Relaxed structures: B6PAs3Sb2

In B6PAs3Sb2, every As atom was replaced by N or Bi. Each began in the structure of B6PAs3Sb2, and the atoms and the lattice relaxed within its symmetry.

B6PAs3Sb2 (P3m1), relaxed in r2SCAN (VASP):
{"group": "P3m1", "cell": {"a": 3.474, "c": 17.027}, "sites": [["As", "1a", 0, 0, 0.9956], ["As", "1b", "1/3", "2/3", 0.1571], ["As", "1c", "2/3", "1/3", 0.8342], ["B", "1a", 0, 0, 0.1174], ["B", "1a", 0, 0, 0.6438], ["B", "1b", "1/3", "2/3", 0.2774], ["B", "1b", "1/3", "2/3", 0.794], ["B", "1c", "2/3", "1/3", 0.4593], ["B", "1c", "2/3", "1/3", 0.956], ["P", "1b", "1/3", "2/3", 0.6792], ["Sb", "1a", 0, 0, 0.5088], ["Sb", "1c", "2/3", "1/3", 0.3271]]}

B6PAs3Sb2 (P3m1), relaxed in PBEsol (VASP):
{"group": "P3m1", "cell": {"a": 3.463, "c": 16.983}, "sites": [["As", "1a", 0, 0, 0.9954], ["As", "1b", "1/3", "2/3", 0.1569], ["As", "1c", "2/3", "1/3", 0.834], ["B", "1a", 0, 0, 0.1173], ["B", "1a", 0, 0, 0.6441], ["B", "1b", "1/3", "2/3", 0.2773], ["B", "1b", "1/3", "2/3", 0.7939], ["B", "1c", "2/3", "1/3", 0.4594], ["B", "1c", "2/3", "1/3", 0.9559], ["P", "1b", "1/3", "2/3", 0.679], ["Sb", "1a", 0, 0, 0.5093], ["Sb", "1c", "2/3", "1/3", 0.3274]]}

B6PAs3Sb2 (P3m1), relaxed in GAM (VASP):
{"group": "P3m1", "cell": {"a": 3.466, "c": 16.996}, "sites": [["As", "1a", 0, 0, 0.9958], ["As", "1b", "1/3", "2/3", 0.1579], ["As", "1c", "2/3", "1/3", 0.8337], ["B", "1a", 0, 0, 0.1179], ["B", "1a", 0, 0, 0.6431], ["B", "1b", "1/3", "2/3", 0.2785], ["B", "1b", "1/3", "2/3", 0.7934], ["B", "1c", "2/3", "1/3", 0.4594], ["B", "1c", "2/3", "1/3", 0.9559], ["P", "1b", "1/3", "2/3", 0.6783], ["Sb", "1a", 0, 0, 0.5084], ["Sb", "1c", "2/3", "1/3", 0.3277]]}

B6PAs3Sb2 (P3m1), relaxed in LDA (SIESTA):
{"group": "P3m1", "cell": {"a": 3.457, "c": 16.942}, "sites": [["As", "1a", 0, 0, 0.9954], ["As", "1b", "1/3", "2/3", 0.157], ["As", "1c", "2/3", "1/3", 0.8339], ["B", "1a", 0, 0, 0.1174], ["B", "1a", 0, 0, 0.6436], ["B", "1b", "1/3", "2/3", 0.2779], ["B", "1b", "1/3", "2/3", 0.7939], ["B", "1c", "2/3", "1/3", 0.4596], ["B", "1c", "2/3", "1/3", 0.9559], ["P", "1b", "1/3", "2/3", 0.6786], ["Sb", "1a", 0, 0, 0.5092], ["Sb", "1c", "2/3", "1/3", 0.3275]]}

B6PN3Sb2 (P3m1), unstable to distortion according to a learned potential, relaxed in PBEsol (VASP):
{"group": "P3m1", "cell": {"a": 2.863, "c": 17.578}, "sites": [["B", "1a", 0, 0, 0.0751], ["B", "1a", 0, 0, 0.6906], ["B", "1b", "1/3", "2/3", 0.1894], ["B", "1b", "1/3", "2/3", 0.8428], ["B", "1c", "2/3", "1/3", 0.4415], ["B", "1c", "2/3", "1/3", 0.9586], ["N", "1a", 0, 0, 0.9882], ["N", "1b", "1/3", "2/3", 0.1045], ["N", "1c", "2/3", "1/3", 0.8716], ["P", "1b", "1/3", "2/3", 0.7312], ["Sb", "1a", 0, 0, 0.5568], ["Sb", "1c", "2/3", "1/3", 0.2998]]}

B6PN3Sb2 (P3m1), unstable to distortion according to a learned potential, relaxed in GAM (VASP):
{"group": "P3m1", "cell": {"a": 2.858, "c": 17.471}, "sites": [["B", "1a", 0, 0, 0.0769], ["B", "1a", 0, 0, 0.6878], ["B", "1b", "1/3", "2/3", 0.1929], ["B", "1b", "1/3", "2/3", 0.8408], ["B", "1c", "2/3", "1/3", 0.4455], ["B", "1c", "2/3", "1/3", 0.9585], ["N", "1a", 0, 0, 0.9891], ["N", "1b", "1/3", "2/3", 0.107], ["N", "1c", "2/3", "1/3", 0.8707], ["P", "1b", "1/3", "2/3", 0.7288], ["Sb", "1a", 0, 0, 0.5538], ["Sb", "1c", "2/3", "1/3", 0.2981]]}

B6PBi3Sb2 (P3m1), relaxed in PBEsol (VASP):
{"group": "P3m1", "cell": {"a": 3.704, "c": 18.153}, "sites": [["B", "1a", 0, 0, 0.1243], ["B", "1a", 0, 0, 0.6342], ["B", "1b", "1/3", "2/3", 0.3013], ["B", "1b", "1/3", "2/3", 0.7722], ["B", "1c", "2/3", "1/3", 0.4672], ["B", "1c", "2/3", "1/3", 0.9484], ["Bi", "1a", 0, 0, 0.995], ["Bi", "1b", "1/3", "2/3", 0.1707], ["Bi", "1c", "2/3", "1/3", 0.8196], ["P", "1b", "1/3", "2/3", 0.6661], ["Sb", "1a", 0, 0, 0.5087], ["Sb", "1c", "2/3", "1/3", 0.3422]]}

B6PBi3Sb2 (P3m1), relaxed in GAM (VASP):
{"group": "P3m1", "cell": {"a": 3.731, "c": 18.301}, "sites": [["B", "1a", 0, 0, 0.1249], ["B", "1a", 0, 0, 0.633], ["B", "1b", "1/3", "2/3", 0.303], ["B", "1b", "1/3", "2/3", 0.771], ["B", "1c", "2/3", "1/3", 0.4675], ["B", "1c", "2/3", "1/3", 0.9482], ["Bi", "1a", 0, 0, 0.9949], ["Bi", "1b", "1/3", "2/3", 0.1716], ["Bi", "1c", "2/3", "1/3", 0.8186], ["P", "1b", "1/3", "2/3", 0.6657], ["Sb", "1a", 0, 0, 0.5083], ["Sb", "1c", "2/3", "1/3", 0.3432]]}

B6PBi3Sb2 (P3m1), relaxed in LDA (SIESTA):
{"group": "P3m1", "cell": {"a": 3.702, "c": 18.138}, "sites": [["B", "1a", 0, 0, 0.1245], ["B", "1a", 0, 0, 0.6337], ["B", "1b", "1/3", "2/3", 0.3015], ["B", "1b", "1/3", "2/3", 0.7723], ["B", "1c", "2/3", "1/3", 0.4672], ["B", "1c", "2/3", "1/3", 0.9486], ["Bi", "1a", 0, 0, 0.995], ["Bi", "1b", "1/3", "2/3", 0.1708], ["Bi", "1c", "2/3", "1/3", 0.8195], ["P", "1b", "1/3", "2/3", 0.6659], ["Sb", "1a", 0, 0, 0.5086], ["Sb", "1c", "2/3", "1/3", 0.3423]]}
